Relaxed structures: MoBiO4

Films of MoBiO4 with (010) faces were cut to different thicknesses. Each has the bulk's composition, and bare surfaces. Indices refer to the conventional cell of the ordered crystal (Pnc2). The in-plane lattice was held at the bulk's, and all atoms relaxed.

MoBiO4 (Pnc2), spin-polarized, relaxed in PBEsol:
{"group": "Pnc2", "cell": {"a": 5.217, "b": 5.39, "c": 5.535}, "sites": [["Bi", "2a", 0, 0, 0.9869], ["Mo", "2b", 0.5, 0, 0.431], ["O", "4c", 0.2105, 0.1595, 0.3164], ["O", "4c", 0.3331, 0.7214, 0.1423]]}

The (010) surface of MoBiO4 (Pnc2), 5.4 Å film, spin-polarized, relaxed in r2SCAN:
12
Lattice="5.5819 0 0 0 5.1937 0 0 0 18.0822" pbc="T T F"
O 4.192 1.751 6.762
O 1.696 3.443 6.762
Mo 2.944 2.597 7.668
Bi 0.153 0 7.777
O 2.013 1.18 8.583
O 3.875 4.013 8.583
O 4.804 1.18 9.499
O 1.084 4.013 9.499
Bi 2.944 0 10.306
Mo 0.153 2.597 10.414
O 1.401 1.751 11.32
O 4.487 3.443 11.32

The (010) surface of MoBiO4 (Pnc2), 5.4 Å film, spin-polarized, relaxed in PBEsol (doubtful):
12
Lattice="5.5353 0 0 0 5.2171 0 0 0 18.0822" pbc="T T F"
O 4.067 1.719 6.763
O 1.772 3.499 6.763
Bi 0.152 0 7.708
Mo 2.92 2.609 7.743
O 1.954 1.253 8.65
O 3.886 3.964 8.65
O 4.721 1.253 9.433
O 1.118 3.964 9.433
Mo 0.152 2.609 10.339
Bi 2.92 0 10.374
O 1.299 1.719 11.319
O 4.54 3.499 11.319

The (010) surface of MoBiO4 (Pnc2), 8.1 Å film, spin-polarized, relaxed in r2SCAN:
18
Lattice="5.5819 0 0 0 5.1937 0 0 0 20.7775" pbc="T T F"
O 3.857 1.629 6.634
O 1.696 3.246 6.68
Mo 2.975 2.69 7.673
Bi 0.116 0.277 7.806
O 3.933 4.187 8.175
O 2.037 1.706 8.977
O 4.822 1.601 9.196
O 1.15 4.28 9.29
Bi 2.865 0 10.389
Mo 0.588 2.597 10.389
O 1.15 0.913 11.487
O 4.822 3.592 11.581
O 2.037 3.488 11.8
O 3.933 1.007 12.602
Bi 0.116 4.917 12.971
Mo 2.975 2.504 13.104
O 1.696 1.948 14.097
O 3.857 3.564 14.144

The (010) surface of MoBiO4 (Pnc2), 8.1 Å film, spin-polarized, relaxed in PBEsol (doubtful):
18
Lattice="5.5353 0 0 0 5.2171 0 0 0 20.7775" pbc="T T F"
O 1.667 3.383 6.632
O 3.885 1.742 6.932
Bi 0.083 0.264 7.77
Mo 2.778 2.799 7.809
O 3.872 4.215 8.361
O 1.854 1.514 8.871
O 1.269 3.998 9.221
O 4.883 1.457 9.502
Bi 3.053 0 10.389
Mo 0.62 2.609 10.389
O 4.883 3.761 11.275
O 1.269 1.219 11.557
O 1.854 3.703 11.906
O 3.872 1.002 12.417
Mo 2.778 2.418 12.968
Bi 0.083 4.953 13.007
O 3.885 3.475 13.846
O 1.667 1.834 14.145
